Relaxed structures: Zr2TiS3Se3

Sheets with different numbers of (001) layers were taken from layered Zr2TiS3Se3, stacked as in the bulk. Indices refer to the conventional cell of the ordered crystal (Cm). Each sheet stands free in vacuum, and its atoms and in-plane lattice relaxed.

Zr2TiS3Se3 (Cm), relaxed in rVV10 (our DFT code):
{"group": "Cm", "cell": {"a": 19.109, "b": 3.687, "c": 6.029, "beta": 90.37}, "sites": [["S", "2a", 0.1176, 0, 0.2316], ["S", "2a", 0.2165, 0, 0.7697], ["S", "2a", 0.2725, 0.5, 0.2431], ["Se", "2a", 0.062, 0.5, 0.734], ["Se", "2a", 0.3878, 0.5, 0.7353], ["Se", "2a", 0.4447, 0, 0.2715], ["Ti", "2a", 0.1678, 0.5, 0.0048], ["Zr", "2a", 0.0037, 0, 0.0065], ["Zr", "2a", 0.3274, 0, 0.0036]]}

Zr2TiS3Se3 (Cm), relaxed in r2SCAN+D3(BJ) (our DFT code):
{"group": "Cm", "cell": {"a": 18.921, "b": 3.649, "c": 6.021, "beta": 90.32}, "sites": [["S", "2a", 0.1176, 0, 0.2284], ["S", "2a", 0.2165, 0, 0.7726], ["S", "2a", 0.2721, 0.5, 0.2399], ["Se", "2a", 0.0618, 0.5, 0.7387], ["Se", "2a", 0.3877, 0.5, 0.7395], ["Se", "2a", 0.4447, 0, 0.2675], ["Ti", "2a", 0.1679, 0.5, 0.0034], ["Zr", "2a", 0.0037, 0, 0.0059], ["Zr", "2a", 0.328, 0, 0.004]]}

A sheet of Zr2TiS3Se3 (Cm), 1 layer, relaxed in HSE06+D3 (VASP):
9
Lattice="3.6403 0 0 -1.8202 9.4411 0 0 0 16.2409" pbc="T T F"
Se 0 8.356 6.491
S 1.82 5.142 6.735
S 0 2.228 6.758
Zr 0 0.065 8.057
Ti 1.82 3.169 8.121
Zr 0 6.205 8.154
S 0 4.08 9.507
Se 1.82 1.155 9.678
Se 1.82 7.365 9.732

A sheet of Zr2TiS3Se3 (Cm), 1 layer, relaxed in rVV10 (our DFT code):
9
Lattice="3.6896 0 0 -1.8448 9.5521 0 0 0 16.2409" pbc="T T F"
Se 0 8.452 6.461
S 0 2.251 6.738
S 1.845 5.217 6.721
Zr 0 0.065 8.043
Ti 1.845 3.203 8.117
Zr 0 6.267 8.161
S 0 4.131 9.53
Se 1.845 1.163 9.704
Se 1.845 7.461 9.76

A sheet of Zr2TiS3Se3 (Cm), 1 layer, relaxed in r2SCAN+D3(BJ) (our DFT code):
9
Lattice="3.6586 0 0 -1.8293 9.475 0 0 0 16.2409" pbc="T T F"
Se 0 8.389 6.493
S 1.829 5.165 6.733
S 0 2.231 6.757
Zr 0 0.065 8.057
Ti 1.829 3.18 8.122
Zr 0 6.225 8.152
S 0 4.099 9.509
Se 1.829 1.156 9.681
Se 1.829 7.391 9.73

A sheet of Zr2TiS3Se3 (Cm), 2 layers, relaxed in HSE06+D3 (VASP):
18
Lattice="3.6369 0 0 -1.8184 9.4357 0 0 0 22.2704" pbc="T T F"
Se 0 8.353 6.392
S 1.818 5.123 6.63
S 0 2.225 6.673
Zr 0 0.062 7.966
Ti 1.818 3.163 8.042
Zr 0 6.195 8.041
S 0 4.082 9.42
Se 1.818 1.148 9.589
Se 1.818 7.347 9.62
Se 0 8.407 12.639
S 1.818 5.18 12.843
S 0 2.256 12.876
Zr 0 0.109 14.209
Ti 1.818 3.212 14.228
Zr 0 6.244 14.268
S 0 4.118 15.617
Se 1.818 1.212 15.818
Se 1.818 7.388 15.859

A sheet of Zr2TiS3Se3 (Cm), 2 layers, relaxed in rVV10 (our DFT code):
18
Lattice="3.6877 0 0 -1.8438 9.5517 0 0 0 22.2704" pbc="T T F"
Se 0 8.466 6.447
S 1.844 5.194 6.697
S 0 2.258 6.756
Zr 0 0.062 8.042
Ti 1.844 3.197 8.143
Zr 0 6.256 8.118
S 0 4.151 9.547
Se 1.844 1.162 9.713
Se 1.844 7.442 9.722
Se 0 8.515 12.542
S 1.844 5.255 12.72
S 0 2.265 12.755
Zr 0 0.11 14.137
Ti 1.844 3.25 14.113
Zr 0 6.306 14.178
S 0 4.164 15.534
Se 1.844 1.233 15.768
Se 1.844 7.469 15.801

A sheet of Zr2TiS3Se3 (Cm), 2 layers, relaxed in r2SCAN+D3(BJ) (our DFT code):
18
Lattice="3.6542 0 0 -1.8271 9.4678 0 0 0 22.2704" pbc="T T F"
Se 0 8.393 6.484
S 1.827 5.143 6.717
S 0 2.236 6.773
Zr 0 0.065 8.058
Ti 1.827 3.175 8.146
Zr 0 6.213 8.121
S 0 4.112 9.525
Se 1.827 1.153 9.688
Se 1.827 7.371 9.699
Se 0 8.441 12.564
S 1.827 5.2 12.736
S 0 2.248 12.776
Zr 0 0.107 14.135
Ti 1.827 3.219 14.122
Zr 0 6.256 14.169
S 0 4.131 15.517
Se 1.827 1.22 15.735
Se 1.827 7.401 15.766
